Relaxed structures: RhCuAl6

In RhCuAl6, one Al atom in 24 (next to 9 Al and 4 Rh) was replaced by Fe, Ge or Sn. All runs used one cell of 32 atoms, in which the atoms and the lattice relaxed.

RhCuAl6 (P4/mmm), relaxed in PBEsol:
{"group": "P4/mmm", "cell": {"a": 2.794, "c": 15.321}, "sites": [["Al", "2g", 0, 0, 0.254], ["Al", "2h", 0.5, 0.5, 0.1093], ["Al", "2h", 0.5, 0.5, 0.3939], ["Cu", "1a", 0, 0, 0], ["Rh", "1b", 0, 0, 0.5]]}

Fe substituting for Al (next to 9 Al and 4 Rh) in RhCuAl6 (P4/mmm), 1 in 24, spin-polarized, relaxed in PBEsol:
{"group": "I4mm", "cell": {"a": 5.569, "c": 30.453}, "sites": [["Al", "2a", 0, 0, 0.05], ["Al", "2a", 0, 0, 0.1974], ["Al", "2a", 0, 0, 0.305], ["Al", "2a", 0, 0, 0.5531], ["Al", "2a", 0, 0, 0.6946], ["Al", "2a", 0, 0, 0.8064], ["Al", "2a", 0, 0, 0.948], ["Al", "4b", 0, 0.5, 0.0521], ["Al", "4b", 0, 0.5, 0.1956], ["Al", "4b", 0, 0.5, 0.3073], ["Al", "4b", 0, 0.5, 0.4467], ["Al", "8c", 0.249, 0.249, 0.1226], ["Al", "8c", 0.2494, 0.2494, 0.3796], ["Cu", "8c", 0.2461, 0.2461, 0.751], ["Fe", "2a", 0, 0, 0.4336], ["Rh", "8c", 0.2455, 0.2455, 0.4989]]}

Ge substituting for Al (next to 9 Al and 4 Rh) in RhCuAl6 (P4/mmm), 1 in 24, relaxed in PBEsol:
{"group": "I4mm", "cell": {"a": 5.602, "c": 30.447}, "sites": [["Al", "2a", 0, 0, 0.0525], ["Al", "2a", 0, 0, 0.1953], ["Al", "2a", 0, 0, 0.3059], ["Al", "2a", 0, 0, 0.554], ["Al", "2a", 0, 0, 0.6963], ["Al", "2a", 0, 0, 0.805], ["Al", "2a", 0, 0, 0.9465], ["Al", "4b", 0, 0.5, 0.0532], ["Al", "4b", 0, 0.5, 0.196], ["Al", "4b", 0, 0.5, 0.3053], ["Al", "4b", 0, 0.5, 0.4459], ["Al", "8c", 0.249, 0.249, 0.8759], ["Al", "8c", 0.2498, 0.2498, 0.1234], ["Cu", "8c", 0.2483, 0.2483, 0.2507], ["Ge", "2a", 0, 0, 0.4449], ["Rh", "8c", 0.2489, 0.2489, 0.4997]]}

Sn substituting for Al (next to 9 Al and 4 Rh) in RhCuAl6 (P4/mmm), 1 in 24, relaxed in PBEsol:
{"group": "I4mm", "cell": {"a": 5.634, "c": 30.588}, "sites": [["Al", "2a", 0, 0, 0.0541], ["Al", "2a", 0, 0, 0.1949], ["Al", "2a", 0, 0, 0.3053], ["Al", "2a", 0, 0, 0.5546], ["Al", "2a", 0, 0, 0.6966], ["Al", "2a", 0, 0, 0.8024], ["Al", "2a", 0, 0, 0.9475], ["Al", "4b", 0, 0.5, 0.0547], ["Al", "4b", 0, 0.5, 0.1959], ["Al", "4b", 0, 0.5, 0.3038], ["Al", "4b", 0, 0.5, 0.4482], ["Al", "8c", 0.2431, 0.2431, 0.8734], ["Al", "8c", 0.2499, 0.2499, 0.6241], ["Cu", "8c", 0.2466, 0.2466, 0.25], ["Rh", "8c", 0.2489, 0.2489, 0.0019], ["Sn", "2a", 0, 0, 0.4416]]}
